Relaxed structures: La4GeAs2

In La4GeAs2, one As atom in 8 was replaced by Al, P or Sb. All runs used one cell of 28 atoms, in which the atoms and the lattice relaxed.

La4GeAs2 (I-42d), relaxed in r2SCAN:
{"group": "I-42d", "cell": {"a": 9.285, "c": 9.272}, "sites": [["As", "8d", 0.1262, 0.25, 0.625], ["Ge", "4a", 0, 0, 0], ["La", "16e", 0.0646, 0.1814, 0.3078]]}

La4GeAs2 (I-42d), relaxed in PBEsol:
{"group": "I-42d", "cell": {"a": 9.125, "c": 9.141}, "sites": [["As", "8d", 0.1258, 0.25, 0.625], ["Ge", "4a", 0, 0, 0], ["La", "16e", 0.0674, 0.1797, 0.3065]]}

Al substituting for As in La4GeAs2 (I-42d), 1 in 8, relaxed in r2SCAN:
28
Lattice="-9.3305 0 0 0 -9.3039 0.0048 0 -0.0048 9.3102" pbc="T T T"
Ge -0.002 -0.01 0.013
La -2.954 -8.696 0.533
La -6.374 -0.693 0.571
Al -5.834 -6.979 1.167
As -3.487 -2.327 1.165
La -2.954 -5.261 1.802
La -6.374 -3.96 1.759
Ge -0.002 -4.643 2.317
La -8.728 -7.628 2.874
La -0.602 -1.702 2.878
As -2.331 -8.134 3.512
As -7.014 -1.166 3.539
La -4.064 -1.682 4.103
La -5.265 -7.59 4.201
Ge -4.649 -4.615 4.65
La -1.708 -5.248 5.193
La -7.625 -4.063 5.164
As -8.173 -6.981 5.822
As -1.171 -2.329 5.82
La -1.708 -8.713 6.452
La -7.625 -0.595 6.476
Ge -4.649 -0.043 6.99
La -5.265 -6.372 7.444
La -4.064 -2.976 7.537
As -2.331 -5.828 8.133
As -7.014 -3.492 8.101
La -8.728 -6.333 8.771
La -0.602 -2.956 8.762

Al substituting for As in La4GeAs2 (I-42d), 1 in 8, relaxed in PBEsol:
28
Lattice="-9.1737 0 0 0 -9.1346 0.0059 0 -0.0059 9.1603" pbc="T T T"
Ge -9.162 -0.002 0.016
La -2.901 -8.517 0.502
La -6.239 -0.722 0.544
Al -5.734 -6.852 1.149
As -3.41 -2.284 1.147
La -6.239 -3.846 1.749
La -2.901 -5.187 1.797
Ge -9.162 -4.567 2.277
La -8.576 -7.525 2.824
La -0.611 -1.656 2.82
As -2.302 -7.983 3.453
As -6.892 -1.135 3.481
La -3.968 -1.626 4.043
La -5.207 -7.481 4.168
Ge -4.578 -4.532 4.563
La -1.668 -5.18 5.097
La -7.524 -3.972 5.066
As -8.048 -6.855 5.73
As -1.156 -2.287 5.727
La -1.668 -8.529 6.362
La -7.524 -0.603 6.387
Ge -4.578 -0.042 6.891
La -5.207 -6.228 7.292
La -3.968 -2.948 7.411
As -2.302 -5.727 8.006
As -6.892 -3.44 7.972
La -8.576 -6.184 8.635
La -0.611 -2.918 8.633

P substituting for As in La4GeAs2 (I-42d), 1 in 8, relaxed in r2SCAN:
28
Lattice="-9.2819 0 0 0 -9.2701 0.0014 0 -0.0014 9.2461" pbc="T T T"
Ge -0.003 -0.001 0.01
La -2.977 -8.671 0.545
La -6.309 -0.543 0.547
P -5.816 -6.953 1.157
As -3.464 -2.318 1.156
La -2.977 -5.235 1.768
La -6.309 -4.092 1.765
Ge -0.003 -4.635 2.302
La -8.669 -7.585 2.843
La -0.603 -1.676 2.846
As -2.314 -8.091 3.475
As -6.966 -1.176 3.468
La -5.248 -7.587 4.039
La -4.049 -1.672 4.091
Ge -4.64 -4.639 4.623
La -1.682 -5.235 5.147
La -7.593 -4.034 5.15
As -8.105 -6.953 5.78
As -1.172 -2.318 5.779
La -1.682 -8.672 6.413
La -7.593 -0.602 6.408
Ge -4.64 -9.268 6.937
La -5.248 -6.32 7.521
La -4.049 -2.965 7.467
As -2.314 -5.816 8.084
As -6.966 -3.461 8.091
La -8.669 -6.322 8.716
La -0.603 -2.961 8.712

P substituting for As in La4GeAs2 (I-42d), 1 in 8, relaxed in PBEsol:
28
Lattice="-9.1125 0 0 0 -9.1083 0.0015 0 -0.0015 9.1209" pbc="T T T"
Ge -0.007 0 0.005
La -2.939 -8.489 0.524
La -6.184 -0.56 0.522
P -5.702 -6.831 1.141
As -3.414 -2.277 1.14
La -2.939 -5.174 1.758
La -6.184 -3.995 1.759
Ge -0.007 -4.554 2.276
La -8.481 -7.467 2.789
La -0.619 -1.631 2.795
As -2.271 -7.96 3.425
As -6.836 -1.155 3.414
La -5.178 -7.469 3.995
La -3.947 -1.635 4.05
Ge -4.555 -4.561 4.568
La -1.633 -5.169 5.069
La -7.471 -3.939 5.076
As -7.958 -6.832 5.702
As -1.145 -2.278 5.701
La -1.633 -8.495 6.334
La -7.471 -0.617 6.325
Ge -4.555 -9.103 6.836
La -5.178 -6.196 7.408
La -3.947 -2.921 7.352
As -2.271 -5.705 7.978
As -6.836 -3.401 7.988
La -8.481 -6.197 8.614
La -0.619 -2.925 8.607

Sb substituting for As in La4GeAs2 (I-42d), 1 in 8, relaxed in r2SCAN:
28
Lattice="-9.2877 0 0 0 -9.341 -0.0021 0 0.0021 9.3418" pbc="T T T"
La -2.92 -8.746 0.53
La -6.364 -0.738 0.544
Sb -5.808 -7.006 1.166
As -3.466 -2.335 1.167
La -2.92 -5.265 1.803
La -6.364 -3.932 1.79
Ge -9.28 -4.677 2.365
La -8.712 -7.645 2.888
La -0.59 -1.721 2.867
As -2.331 -8.199 3.491
As -6.966 -1.153 3.531
La -4.034 -1.704 4.12
La -5.222 -7.629 4.257
Ge -4.643 -4.641 4.649
La -1.701 -5.28 5.234
La -7.603 -4.073 5.21
As -8.137 -7.004 5.837
As -1.17 -2.334 5.838
La -1.701 -8.729 6.44
La -7.603 -0.595 6.467
Ge -4.643 -0.027 7.028
La -5.222 -6.38 7.417
La -4.034 -2.964 7.556
As -6.966 -3.514 8.145
As -2.331 -5.809 8.183
La -8.712 -6.364 8.786
La -0.59 -2.947 8.809
Ge -9.28 -9.331 9.309

Sb substituting for As in La4GeAs2 (I-42d), 1 in 8, relaxed in PBEsol:
28
Lattice="-9.1529 0 0 0 -9.1712 -0.0026 0 0.0026 9.1921" pbc="T T T"
La -2.888 -8.57 0.506
La -6.242 -0.741 0.523
Sb -5.726 -6.878 1.147
As -3.405 -2.292 1.148
La -2.888 -5.186 1.788
La -6.242 -3.844 1.774
Ge -9.135 -4.589 2.309
La -8.572 -7.531 2.837
La -0.604 -1.666 2.817
As -2.305 -8.031 3.441
As -6.866 -1.128 3.476
La -3.953 -1.646 4.064
La -5.177 -7.518 4.191
Ge -4.577 -4.559 4.569
La -1.659 -5.202 5.13
La -7.513 -3.975 5.106
As -8.026 -6.877 5.743
As -1.155 -2.291 5.744
La -1.659 -8.552 6.356
La -7.513 -0.607 6.383
Ge -4.577 -0.023 6.92
La -5.177 -6.236 7.296
La -3.953 -2.936 7.425
As -2.305 -5.723 8.046
As -6.866 -3.454 8.013
La -8.572 -6.222 8.649
La -0.604 -2.916 8.671
Ge -9.135 -9.164 9.178
